Relaxed structures: InBNP

Films of InBNP with (11-20) faces were cut to different thicknesses. Each has the bulk's composition, and bare surfaces. Indices refer to the conventional cell of the ordered crystal (R3m). The in-plane lattice was held at the bulk's, and all atoms relaxed.

InBNP (R3m), relaxed in PBE (VASP):
{"group": "R3m", "cell": {"a": 3.395, "c": 17.018}, "sites": [["B", "3a", 0, 0, 0.5146], ["In", "3a", 0, 0, 0.991], ["N", "3a", 0, 0, 0.6043], ["P", "3a", 0, 0, 0.1401]]}

The (11-20) surface of InBNP (R3m), 5.1 Å film, relaxed in PBE (VASP):
12
Lattice="6.0017 0 0 -1.9204 5.5577 0 0 0 16.3949" pbc="T T F"
P 1.375 3.587 6.39
N 4.561 0.605 6.472
In 4.95 2.707 6.517
B 1.446 5.534 6.814
P 2.156 0.851 8.197
B 2.201 2.91 8.197
N 3.642 3.38 8.197
In 3.889 5.507 8.197
B 1.446 5.534 9.581
N 4.561 0.605 9.923
In 4.95 2.707 9.878
P 1.375 3.587 10.005

The (11-20) surface of InBNP (R3m), 6.8 Å film, relaxed in PBE (VASP):
16
Lattice="6.0017 0 0 -1.9204 5.5577 0 0 0 18.0924" pbc="T T F"
P 1.372 3.6 6.442
N 4.563 0.602 6.454
In 4.992 2.685 6.588
B 1.44 5.554 6.851
In 3.904 5.497 8.108
P 2.188 0.827 8.21
B 2.237 2.882 8.195
N 3.672 3.363 8.209
B 3.197 0.103 9.897
N 4.632 0.584 9.884
P 1.228 3.606 9.883
In 4.864 2.718 9.985
B 2.4 2.775 11.241
In 4.032 5.464 11.504
N 3.603 3.381 11.638
P 2.332 0.822 11.651

The (11-20) surface of InBNP (R3m), 8.5 Å film, relaxed in PBE (VASP):
20
Lattice="6.0017 0 0 -1.9204 5.5577 0 0 0 19.7898" pbc="T T F"
P 1.378 3.589 6.448
N 4.571 0.598 6.456
In 4.989 2.684 6.552
B 1.455 5.546 6.858
In 3.909 5.505 8.13
P 2.197 0.824 8.22
B 2.234 2.888 8.214
N 3.678 3.37 8.177
B 3.223 0.084 9.895
N 4.654 0.573 9.895
In 4.867 2.732 9.895
P 1.274 3.572 9.895
P 2.197 0.824 11.569
B 2.234 2.888 11.576
N 3.678 3.37 11.613
In 3.909 5.505 11.66
B 1.455 5.546 12.932
In 4.989 2.684 13.238
N 4.571 0.598 13.334
P 1.378 3.589 13.342

The (11-20) surface of InBNP (R3m), 10.2 Å film, relaxed in PBE (VASP):
24
Lattice="6.0017 0 0 -1.9204 5.5577 0 0 0 21.4873" pbc="T T F"
N 4.563 0.594 6.448
P 1.375 3.584 6.471
In 4.981 2.68 6.553
B 1.449 5.543 6.865
In 3.916 5.501 8.103
P 2.2 0.82 8.23
B 2.245 2.881 8.23
N 3.685 3.368 8.187
B 3.228 0.091 9.913
N 4.665 0.582 9.865
In 4.88 2.739 9.911
P 1.284 3.573 9.91
P 2.244 0.794 11.578
B 2.268 2.87 11.574
N 3.705 3.361 11.622
In 3.92 5.518 11.576
B 3.205 0.102 13.257
N 4.645 0.589 13.3
P 1.24 3.599 13.257
In 4.876 2.722 13.385
B 2.41 2.764 14.623
In 4.021 5.459 14.934
P 2.335 0.805 15.016
N 3.602 3.373 15.039
